Relaxed structures: VSe2

Sheets with different numbers of (0001) layers were taken from layered VSe2, stacked as in the bulk. Each sheet stands free in vacuum, and its atoms and in-plane lattice relaxed.

A sheet of VSe2 (P63/mmc), 1 layer, spin-polarized, relaxed in r2SCAN+D3(BJ):
3
Lattice="3.3944 0 0 -1.6972 2.9397 0 0 0 16.1533" pbc="T T F"
Se 1.697 0.98 6.537
V 0 0 8.077
Se 0 1.96 9.616

A sheet of VSe2 (P63/mmc), 1 layer, spin-polarized, relaxed in rVV10:
3
Lattice="3.3902 0 0 -1.6951 2.936 0 0 0 16.1533" pbc="T T F"
Se 1.695 0.979 6.495
V 0 0 8.077
Se 0 1.957 9.658

A sheet of VSe2 (P63/mmc), 2 layers, spin-polarized, relaxed in r2SCAN+D3(BJ):
6
Lattice="3.3611 0 0 -1.6806 2.9108 0 0 0 22.4272" pbc="T T F"
Se 1.681 0.97 6.534
V 0 0 8.089
Se 0 1.941 9.633
Se 1.681 0.97 12.749
V 0 0 14.318
Se 1.681 0.97 15.894

A sheet of VSe2 (P63/mmc), 4 layers, spin-polarized, relaxed in r2SCAN+D3(BJ):
12
Lattice="3.3623 0 0 -1.6811 2.9118 0 0 0 34.9326" pbc="T T F"
Se 1.681 0.971 6.57
V 0 0 8.125
Se 0 1.941 9.667
Se 1.681 0.971 12.776
V 0 0 14.345
Se 1.681 0.971 15.913
Se 0 1.941 19.017
V 0 0 20.563
Se 1.681 0.971 22.109
Se 0 1.941 25.223
V 0 0 26.792
Se 0 1.941 28.368

A sheet of VSe2 (P63/mmc), 4 layers, spin-polarized, relaxed in rVV10:
12
Lattice="3.3903 0 0 -1.6952 2.9361 0 0 0 34.9326" pbc="T T F"
Se 1.695 0.979 6.48
V 0 0 8.07
Se 0 1.957 9.643
Se 1.695 0.979 12.724
V 0 0 14.323
Se 1.695 0.979 15.921
Se 0 1.957 19.003
V 0 0 20.582
Se 1.695 0.979 22.162
Se 0 1.957 25.252
V 0 0 26.85
Se 0 1.957 28.458
